Crystal record: Cd5Cu (Pmmm)

Cd5Cu was built from Ag5Cu (P4/mmm) by replacing Ag by Cd, then relaxing it anew from a structure of space group Pmmm.

The geometry is from r2SCAN (VASP, 500 eV cutoff) under symmetry constraints. Values from PBEsol (VASP) follow a separate relaxation.

Computing times, on virtual CPUs of a shared Intel Xeon server
Method | k-points | One run
r2SCAN (VASP) | 13×10×5 | not given
r2SCAN (GPAW) | 13×10×5 | 3.2 min on 8 CPUs
PBEsol (VASP) | 13×10×5 | not given
SCAN+rVV10 (VASP) | 13×10×5 | not given
One run is the wall time to compute the 6-atom cell from scratch, at fixed geometry with those k-points, plus any analysis of its bands, orbitals and charges, which differs between methods.

The cell's proportions changed by 82% as it relaxed. The density of states is a broadened average over interpolated bands, and can be 20% or more from the value at the Fermi level itself.

Property | Method and value
Formation energy (eV/atom) | r2SCAN gives 0.050, PBEsol gives 0.043
Volume per atom (Å³) | r2SCAN gives 19.84, PBEsol gives 19.20
Density of states at E_F (states/eV per atom) | r2SCAN gives 0.27, PBEsol gives 0.28

It has no band gap in r2SCAN, and the states at the Fermi level are mainly Cd p and Cd s. The machine-learned potential PET-OMAD-S has no result, as it relaxes the crystal to another structure.

In r2SCAN it is unstable against its elements.

The crystal is orthorhombic (Pmmm). Its primitive cell in extended XYZ format, in Å:
6
Lattice="3.4058 0 0 0 2.9922 0 0 0 11.6806" pbc="T T T"
Cu 0 0 0
Cd 1.703 1.496 5.84
Cd 0 0 3.7
Cd 0 0 7.98
Cd 1.703 1.496 1.57
Cd 1.703 1.496 10.11